Relaxed structures: Y3MoO6

In Y3MoO6, one Mo atom in 4 (site 2 of 2) was replaced by V, Nb or W. All runs used one cell of 40 atoms, in which the atoms and the lattice relaxed.

Y3MoO6 (R-3), spin-polarized, relaxed in r2SCAN+D3(BJ)-ATM:
{"group": "R-3", "cell": {"a": 9.465, "c": 10.871}, "sites": [["Mo", "3a", 0, 0, 0], ["Mo", "3b", 0, 0, 0.5], ["O", "18f", 0.0268, 0.2112, 0.4037], ["O", "18f", 0.0281, 0.1865, 0.8782], ["Y", "18f", 0.0417, 0.2666, 0.2042]]}

Y3MoO6 (R-3), spin-polarized, relaxed in HSE06:
{"group": "R-3", "cell": {"a": 9.447, "c": 10.896}, "sites": [["Mo", "3a", 0, 0, 0], ["Mo", "3b", 0, 0, 0.5], ["O", "18f", 0.0273, 0.2114, 0.4039], ["O", "18f", 0.028, 0.1859, 0.878], ["Y", "18f", 0.0416, 0.2666, 0.2047]]}

Y3MoO6 (R-3), spin-polarized, relaxed in HISS:
{"group": "R-3", "cell": {"a": 9.435, "c": 10.89}, "sites": [["Mo", "3a", 0, 0, 0], ["Mo", "3b", 0, 0, 0.5], ["O", "18f", 0.0274, 0.2113, 0.404], ["O", "18f", 0.0279, 0.1859, 0.8779], ["Y", "18f", 0.0414, 0.2667, 0.205]]}

V substituting for Mo (site 2 of 2) in Y3MoO6 (R-3), 1 in 4, spin-polarized, relaxed in r2SCAN:
{"group": "R-3", "cell": {"a": 9.435, "c": 21.807}, "sites": [["Mo", "3b", 0, 0, 0.5], ["Mo", "6c", 0, 0, 0.2513], ["O", "18f", 0.0259, 0.2019, 0.0482], ["O", "18f", 0.0271, 0.2122, 0.5482], ["O", "18f", 0.0274, 0.1861, 0.3123], ["O", "18f", 0.0283, 0.1867, 0.8097], ["V", "3a", 0, 0, 0], ["Y", "18f", 0.0415, 0.2652, 0.1474], ["Y", "18f", 0.0433, 0.2703, 0.6476]]}

V substituting for Mo (site 2 of 2) in Y3MoO6 (R-3), 1 in 4, spin-polarized, relaxed in PBEsol:
{"group": "R-3", "cell": {"a": 9.389, "c": 21.56}, "sites": [["Mo", "3b", 0, 0, 0.5], ["Mo", "6c", 0, 0, 0.2508], ["O", "18f", 0.0269, 0.2047, 0.048], ["O", "18f", 0.0273, 0.2113, 0.5481], ["O", "18f", 0.028, 0.1864, 0.311], ["O", "18f", 0.0284, 0.1869, 0.8095], ["V", "3a", 0, 0, 0], ["Y", "18f", 0.042, 0.2656, 0.1476], ["Y", "18f", 0.0437, 0.27, 0.6483]]}

V substituting for Mo (site 2 of 2) in Y3MoO6 (R-3), 1 in 4, spin-polarized, relaxed in r2SCAN+D3(BJ)-ATM:
{"group": "R-3", "cell": {"a": 9.42, "c": 21.748}, "sites": [["Mo", "3b", 0, 0, 0.5], ["Mo", "6c", 0, 0, 0.2514], ["O", "18f", 0.0257, 0.2017, 0.0483], ["O", "18f", 0.027, 0.212, 0.5483], ["O", "18f", 0.0275, 0.1863, 0.3123], ["O", "18f", 0.0284, 0.1869, 0.8097], ["V", "3a", 0, 0, 0], ["Y", "18f", 0.0416, 0.2652, 0.1474], ["Y", "18f", 0.0434, 0.2704, 0.6477]]}

Nb substituting for Mo (site 2 of 2) in Y3MoO6 (R-3), 1 in 4, spin-polarized, relaxed in r2SCAN:
{"group": "R-3", "cell": {"a": 9.508, "c": 21.722}, "sites": [["Mo", "3b", 0, 0, 0.5], ["Mo", "6c", 0, 0, 0.2494], ["Nb", "3a", 0, 0, 0], ["O", "18f", 0.027, 0.2111, 0.548], ["O", "18f", 0.0281, 0.1867, 0.8112], ["O", "18f", 0.0282, 0.2146, 0.0475], ["O", "18f", 0.0283, 0.1865, 0.3102], ["Y", "18f", 0.0407, 0.2647, 0.6481], ["Y", "18f", 0.0418, 0.2668, 0.1479]]}

Nb substituting for Mo (site 2 of 2) in Y3MoO6 (R-3), 1 in 4, spin-polarized, relaxed in PBEsol:
{"group": "R-3", "cell": {"a": 9.456, "c": 21.481}, "sites": [["Mo", "3b", 0, 0, 0.5], ["Mo", "6c", 0, 0, 0.2494], ["Nb", "3a", 0, 0, 0], ["O", "18f", 0.0274, 0.2109, 0.5479], ["O", "18f", 0.0285, 0.1871, 0.3095], ["O", "18f", 0.0285, 0.1876, 0.8104], ["O", "18f", 0.029, 0.2144, 0.0473], ["Y", "18f", 0.0408, 0.2645, 0.6486], ["Y", "18f", 0.0422, 0.2665, 0.1483]]}

Nb substituting for Mo (site 2 of 2) in Y3MoO6 (R-3), 1 in 4, spin-polarized, relaxed in r2SCAN+D3(BJ)-ATM:
{"group": "R-3", "cell": {"a": 9.491, "c": 21.67}, "sites": [["Mo", "3b", 0, 0, 0.5], ["Mo", "6c", 0, 0, 0.2494], ["Nb", "3a", 0, 0, 0], ["O", "18f", 0.0268, 0.2109, 0.5481], ["O", "18f", 0.0281, 0.2145, 0.0475], ["O", "18f", 0.0282, 0.1868, 0.8112], ["O", "18f", 0.0284, 0.1867, 0.3102], ["Y", "18f", 0.0407, 0.2647, 0.6482], ["Y", "18f", 0.0418, 0.2668, 0.1479]]}

W substituting for Mo (site 2 of 2) in Y3MoO6 (R-3), 1 in 4, spin-polarized, relaxed in r2SCAN:
{"group": "R-3", "cell": {"a": 9.486, "c": 21.765}, "sites": [["Mo", "3b", 0, 0, 0.5], ["Mo", "6c", 0, 0, 0.25], ["O", "18f", 0.0269, 0.2117, 0.0476], ["O", "18f", 0.0271, 0.2115, 0.548], ["O", "18f", 0.0281, 0.1864, 0.8109], ["O", "18f", 0.0282, 0.1863, 0.3108], ["W", "3a", 0, 0, 0], ["Y", "18f", 0.0412, 0.2661, 0.6478], ["Y", "18f", 0.0415, 0.2663, 0.1477]]}

W substituting for Mo (site 2 of 2) in Y3MoO6 (R-3), 1 in 4, spin-polarized, relaxed in PBEsol:
{"group": "R-3", "cell": {"a": 9.438, "c": 21.508}, "sites": [["Mo", "3b", 0, 0, 0.5], ["Mo", "6c", 0, 0, 0.2501], ["O", "18f", 0.0272, 0.211, 0.0476], ["O", "18f", 0.0277, 0.2113, 0.548], ["O", "18f", 0.0283, 0.1871, 0.8101], ["O", "18f", 0.0284, 0.1872, 0.3102], ["W", "3a", 0, 0, 0], ["Y", "18f", 0.0415, 0.266, 0.6484], ["Y", "18f", 0.0419, 0.2663, 0.1483]]}

W substituting for Mo (site 2 of 2) in Y3MoO6 (R-3), 1 in 4, spin-polarized, relaxed in r2SCAN+D3(BJ)-ATM:
{"group": "R-3", "cell": {"a": 9.47, "c": 21.708}, "sites": [["Mo", "3b", 0, 0, 0.5], ["Mo", "6c", 0, 0, 0.25], ["O", "18f", 0.0267, 0.2116, 0.0477], ["O", "18f", 0.0269, 0.2113, 0.5481], ["O", "18f", 0.0281, 0.1866, 0.8109], ["O", "18f", 0.0282, 0.1865, 0.3108], ["W", "3a", 0, 0, 0], ["Y", "18f", 0.0413, 0.2661, 0.6479], ["Y", "18f", 0.0416, 0.2664, 0.1478]]}

W substituting for Mo (site 2 of 2) in Y3MoO6 (R-3), 1 in 4, spin-polarized, relaxed in HSE06:
{"group": "R-3", "cell": {"a": 9.451, "c": 21.77}, "sites": [["Mo", "3b", 0, 0, 0.5], ["Mo", "6c", 0, 0, 0.2499], ["O", "18f", 0.0272, 0.2121, 0.0477], ["O", "18f", 0.0274, 0.2115, 0.5479], ["O", "18f", 0.028, 0.186, 0.811], ["O", "18f", 0.0281, 0.186, 0.3109], ["W", "3a", 0, 0, 0], ["Y", "18f", 0.0412, 0.2662, 0.6476], ["Y", "18f", 0.0415, 0.2664, 0.1475]]}

W substituting for Mo (site 2 of 2) in Y3MoO6 (R-3), 1 in 4, spin-polarized, relaxed in HISS:
{"group": "R-3", "cell": {"a": 9.439, "c": 21.756}, "sites": [["Mo", "3b", 0, 0, 0.5], ["Mo", "6c", 0, 0, 0.2499], ["O", "18f", 0.0274, 0.2121, 0.0476], ["O", "18f", 0.0275, 0.2114, 0.5479], ["O", "18f", 0.0279, 0.186, 0.811], ["O", "18f", 0.028, 0.1859, 0.3108], ["W", "3a", 0, 0, 0], ["Y", "18f", 0.0411, 0.2662, 0.6476], ["Y", "18f", 0.0413, 0.2665, 0.1475]]}
